Relaxed structures: Ga3Al3P4As2

In Ga3Al3P4As2, one As atom in 4 (next to 1 Al and 3 Ga) was replaced by Se, Sn or Sb. All runs used one cell of 24 atoms, in which the atoms and the lattice relaxed.

Ga3Al3P4As2 (Pm), relaxed in r2SCAN+D3(BJ)-ATM:
{"group": "Pm", "cell": {"a": 6.756, "b": 3.902, "c": 9.545, "beta": 90.03}, "sites": [["Al", "1a", 0.3407, 0, 0.6665], ["Al", "1b", 0.5072, 0.5, 0.998], ["Al", "1b", 0.826, 0.5, 0.661], ["As", "1a", 0.9994, 0, 0.7473], ["As", "1b", 0.1689, 0.5, 0.0865], ["Ga", "1a", 0.6657, 0, 0.3311], ["Ga", "1a", 0.9933, 0, 0.0027], ["Ga", "1b", 0.1669, 0.5, 0.3412], ["P", "1a", 0.3358, 0, 0.4191], ["P", "1a", 0.6647, 0, 0.0832], ["P", "1b", 0.5009, 0.5, 0.7498], ["P", "1b", 0.8304, 0.5, 0.4137]]}

Ga3Al3P4As2 (Pm), relaxed in HISS:
{"group": "Pm", "cell": {"a": 6.749, "b": 3.897, "c": 9.547, "beta": 90.02}, "sites": [["Al", "1a", 0.3407, 0, 0.6663], ["Al", "1b", 0.5072, 0.5, 0.998], ["Al", "1b", 0.8261, 0.5, 0.6609], ["As", "1a", 0.9993, 0, 0.7476], ["As", "1b", 0.1686, 0.5, 0.0865], ["Ga", "1a", 0.6657, 0, 0.3312], ["Ga", "1a", 0.9933, 0, 0.0028], ["Ga", "1b", 0.1669, 0.5, 0.3411], ["P", "1a", 0.3358, 0, 0.4189], ["P", "1a", 0.665, 0, 0.0834], ["P", "1b", 0.501, 0.5, 0.7497], ["P", "1b", 0.8304, 0.5, 0.4135]]}

Se substituting for As (next to 1 Al and 3 Ga) in Ga3Al3P4As2 (Pm), 1 in 4, relaxed in r2SCAN:
24
Lattice="-6.8184 -3.9352 -0.0024 6.8184 -3.9352 0.0024 0.0033 -3.9352 9.5229" pbc="T T T"
Ga -0.093 -7.776 0.006
Al -3.322 -5.903 0.03
Ga -0.093 -4.03 0.006
Al -3.353 -1.968 0.036
As 0.004 -7.875 2.433
P -3.407 -5.903 2.392
P 3.418 -5.903 2.4
As 0.005 -3.93 2.433
Al -1.185 -5.903 3.227
Al 5.627 -5.903 3.23
Al -4.486 -3.931 3.173
Al 2.332 -3.94 3.176
P 2.301 -7.882 5.546
P 2.301 -3.924 5.546
P -1.162 -5.903 5.602
P 5.668 -5.903 5.591
Ga 1.146 -5.903 6.135
Ga -5.685 -5.903 6.237
Ga -2.271 -7.879 6.353
Ga 4.548 -7.861 6.355
As 1.19 -9.838 8.684
P -2.301 -7.865 8.728
P 4.517 -7.876 8.73
Se 1.157 -5.903 8.705

Se substituting for As (next to 1 Al and 3 Ga) in Ga3Al3P4As2 (Pm), 1 in 4, relaxed in PBEsol:
24
Lattice="-6.8053 -3.9291 -0.003 6.8053 -3.9291 0.003 0.0042 -3.9291 9.5038" pbc="T T T"
Ga -0.093 -7.764 0.004
Al -3.316 -5.894 0.03
Ga -0.093 -4.023 0.004
Al -3.342 -1.965 0.037
As 0.006 -7.864 2.428
P -3.401 -5.894 2.389
P 3.41 -5.894 2.397
As 0.006 -3.923 2.428
Al -1.184 -5.894 3.222
Al 5.613 -5.894 3.227
Al -4.474 -3.924 3.169
Al 2.331 -3.935 3.172
P 2.297 -7.87 5.54
P 2.297 -3.918 5.54
P -1.161 -5.894 5.595
P 5.655 -5.894 5.584
Ga 1.143 -5.894 6.125
Ga -5.675 -5.894 6.217
Ga -2.265 -7.867 6.337
Ga 4.54 -7.849 6.34
As 1.191 -9.823 8.66
P -2.295 -7.852 8.706
P 4.511 -7.864 8.709
Se 1.148 -5.894 8.686

Se substituting for As (next to 1 Al and 3 Ga) in Ga3Al3P4As2 (Pm), 1 in 4, relaxed in r2SCAN+D3(BJ)-ATM:
24
Lattice="-6.7859 -3.9249 -0.0091 6.7859 -3.9249 0.0091 0.0127 -3.9249 9.4858" pbc="T T T"
Ga -0.093 -7.755 0.004
Al -3.309 -5.887 0.027
Ga -0.093 -4.02 0.004
Al -3.336 -1.962 0.032
As 0.008 -7.855 2.422
P -3.389 -5.887 2.381
P 3.404 -5.887 2.394
As 0.008 -3.92 2.422
Al -1.176 -5.887 3.213
Al 5.603 -5.887 3.222
Al -4.46 -3.92 3.156
Al 2.326 -3.93 3.165
P 2.295 -7.86 5.528
P 2.295 -3.915 5.528
P -1.152 -5.887 5.581
P 5.646 -5.887 5.575
Ga 1.146 -5.887 6.116
Ga -5.651 -5.887 6.206
Ga -2.252 -7.859 6.325
Ga 4.533 -7.84 6.334
As 1.194 -9.812 8.649
P 4.503 -7.854 8.701
P -2.283 -7.845 8.691
Se 1.157 -5.887 8.673

Sn substituting for As (next to 1 Al and 3 Ga) in Ga3Al3P4As2 (Pm), 1 in 4, spin-polarized, relaxed in r2SCAN:
24
Lattice="-6.8619 -3.8952 0.0194 6.8619 -3.8952 -0.0194 -0.0275 -3.8952 9.7217" pbc="T T T"
Ga 6.739 -3.858 0.044
Al -3.393 -1.948 0.042
Al -3.251 -5.843 0.091
Ga -0.123 -3.932 0.063
P -3.396 -5.843 2.443
P 3.434 -5.843 2.413
As -0.02 -7.772 2.501
As -0.02 -3.914 2.501
Al -4.524 -3.909 3.234
Al 2.338 -3.881 3.215
Al 5.645 -5.843 3.293
Al -1.228 -5.843 3.358
P 2.303 -7.808 5.584
P 2.303 -3.877 5.584
P -1.196 -5.843 5.699
P 5.68 -5.843 5.681
Ga 1.132 -5.843 6.283
Ga -5.738 -5.843 6.401
Ga -2.319 -7.791 6.502
Ga 4.543 -7.79 6.482
Sn 1.188 -5.843 8.823
As 1.124 -9.738 8.869
P -2.33 -7.782 8.906
P 4.532 -7.799 8.886

Sn substituting for As (next to 1 Al and 3 Ga) in Ga3Al3P4As2 (Pm), 1 in 4, spin-polarized, relaxed in PBEsol:
24
Lattice="-6.8491 -3.8837 0.0212 6.8491 -3.8837 -0.0212 -0.0301 -3.8837 9.705" pbc="T T T"
Ga 6.726 -3.853 0.04
Al -3.39 -1.942 0.043
Al -3.237 -5.825 0.092
Ga -0.123 -3.914 0.061
P -3.389 -5.825 2.437
P 3.426 -5.825 2.408
As -0.02 -7.748 2.496
As -0.02 -3.903 2.496
Al -4.516 -3.899 3.23
Al 2.333 -3.869 3.209
Al 5.631 -5.825 3.291
Al -1.23 -5.825 3.362
P 2.297 -7.787 5.576
P 2.297 -3.864 5.576
P -1.196 -5.825 5.699
P 5.666 -5.825 5.675
Ga 1.129 -5.825 6.265
Ga -5.731 -5.825 6.392
Ga -2.318 -7.769 6.492
Ga 4.531 -7.766 6.471
Sn 1.193 -5.825 8.803
As 1.115 -9.709 8.851
P -2.327 -7.756 8.885
P 4.522 -7.779 8.864

Sn substituting for As (next to 1 Al and 3 Ga) in Ga3Al3P4As2 (Pm), 1 in 4, spin-polarized, relaxed in r2SCAN+D3(BJ)-ATM:
24
Lattice="-6.8347 -3.8815 0.0196 6.8347 -3.8815 -0.0196 -0.0278 -3.8815 9.6887" pbc="T T T"
Ga 6.713 -3.844 0.044
Al -3.381 -1.941 0.042
Al -3.237 -5.822 0.091
Ga -0.122 -3.919 0.064
P -3.383 -5.822 2.434
P 3.42 -5.822 2.404
As -0.02 -7.744 2.493
As -0.02 -3.9 2.493
Al -4.507 -3.896 3.223
Al 2.328 -3.867 3.204
Al -1.223 -5.822 3.349
Al 5.622 -5.822 3.283
P 2.294 -7.782 5.565
P 2.294 -3.863 5.565
P -1.191 -5.822 5.682
P 5.657 -5.822 5.662
Ga 1.13 -5.822 6.258
Ga -5.716 -5.822 6.38
Ga -2.31 -7.764 6.48
Ga 4.525 -7.762 6.461
As 1.118 -9.704 8.838
Sn 1.182 -5.822 8.791
P -2.322 -7.753 8.874
P 4.512 -7.773 8.854

Sb substituting for As (next to 1 Al and 3 Ga) in Ga3Al3P4As2 (Pm), 1 in 4, relaxed in r2SCAN:
24
Lattice="-6.8297 -3.9439 -0.0033 6.8297 -3.9439 0.0033 0.0047 -3.9439 9.6407" pbc="T T T"
Ga -0.094 -7.816 0.018
Ga -0.094 -4.016 0.018
Al -3.371 -1.972 0.025
Al -3.258 -5.916 0.056
P -3.386 -5.916 2.418
P 3.424 -5.916 2.414
As -0.012 -7.873 2.468
As -0.012 -3.959 2.468
Al -4.495 -3.952 3.194
Al 2.335 -3.936 3.197
Al -1.197 -5.916 3.302
Al 5.641 -5.916 3.268
P 2.305 -7.904 5.569
P 2.305 -3.927 5.569
P -1.175 -5.916 5.654
P 5.672 -5.916 5.652
Ga 1.145 -5.916 6.224
Ga -5.693 -5.916 6.347
Ga -2.28 -7.895 6.448
Ga 4.55 -7.881 6.452
As 1.152 -9.86 8.812
P -2.289 -7.884 8.839
P 4.541 -7.892 8.842
Sb 1.165 -5.916 8.798

Sb substituting for As (next to 1 Al and 3 Ga) in Ga3Al3P4As2 (Pm), 1 in 4, relaxed in PBEsol:
24
Lattice="-6.8164 -3.9372 -0.0034 6.8164 -3.9372 0.0034 0.0048 -3.9372 9.6204" pbc="T T T"
Ga -0.095 -7.803 0.017
Ga -0.095 -4.008 0.017
Al -3.364 -1.969 0.025
Al -3.247 -5.906 0.055
P -3.38 -5.906 2.412
P 3.416 -5.906 2.41
As -0.012 -7.859 2.463
As -0.012 -3.953 2.463
Al -4.484 -3.946 3.187
Al 2.332 -3.928 3.19
Al -1.198 -5.906 3.301
Al 5.629 -5.906 3.265
P 2.302 -7.892 5.559
P -1.174 -5.906 5.65
P 5.66 -5.906 5.644
P 2.302 -3.92 5.559
Ga 1.144 -5.906 6.205
Ga -5.682 -5.906 6.33
Ga -2.277 -7.882 6.435
Ga 4.54 -7.867 6.438
As 1.149 -9.843 8.79
P -2.284 -7.868 8.817
P 4.532 -7.88 8.821
Sb 1.167 -5.906 8.777

Sb substituting for As (next to 1 Al and 3 Ga) in Ga3Al3P4As2 (Pm), 1 in 4, relaxed in r2SCAN+D3(BJ)-ATM:
24
Lattice="-6.8051 -3.9301 -0.0033 6.8051 -3.9301 0.0033 0.0047 -3.9301 9.6065" pbc="T T T"
Ga -0.093 -7.788 0.019
Ga -0.093 -4.002 0.019
Al -3.359 -1.965 0.024
Al -3.245 -5.895 0.056
P -3.375 -5.895 2.409
P 3.411 -5.895 2.405
As -0.012 -7.845 2.46
As -0.012 -3.945 2.46
Al -4.478 -3.939 3.182
Al 2.327 -3.922 3.185
Al -1.193 -5.895 3.291
Al 5.621 -5.895 3.258
P 2.297 -7.877 5.549
P 2.297 -3.913 5.549
P -1.171 -5.895 5.635
P 5.651 -5.895 5.633
Ga 1.142 -5.895 6.2
Ga -5.672 -5.895 6.324
Ga -2.272 -7.867 6.426
Ga 4.533 -7.853 6.429
As 1.149 -9.825 8.78
P -2.281 -7.856 8.807
P 4.524 -7.865 8.81
Sb 1.162 -5.895 8.766

Sb substituting for As (next to 1 Al and 3 Ga) in Ga3Al3P4As2 (Pm), 1 in 4, relaxed in HISS:
24
Lattice="-6.7978 -3.9255 -0.0022 6.7978 -3.9255 0.0022 0.0031 -3.9255 9.6077" pbc="T T T"
Ga -0.093 -7.779 0.017
Ga -0.093 -3.997 0.017
Al -3.355 -1.963 0.025
Al -3.245 -5.888 0.056
P -3.371 -5.888 2.41
P 3.408 -5.888 2.405
As -0.013 -7.836 2.456
As -0.013 -3.941 2.456
Al -4.474 -3.934 3.185
Al 2.324 -3.917 3.188
Al -1.192 -5.888 3.293
Al 5.615 -5.888 3.258
P 2.293 -7.867 5.552
P -1.169 -5.888 5.637
P 5.645 -5.888 5.634
P 2.293 -3.909 5.552
Ga 1.14 -5.888 6.205
Ga -5.667 -5.888 6.327
Ga -2.271 -7.858 6.426
Ga 4.527 -7.844 6.428
As 1.143 -9.814 8.78
P 4.52 -7.854 8.808
P -2.278 -7.848 8.806
Sb 1.157 -5.888 8.767
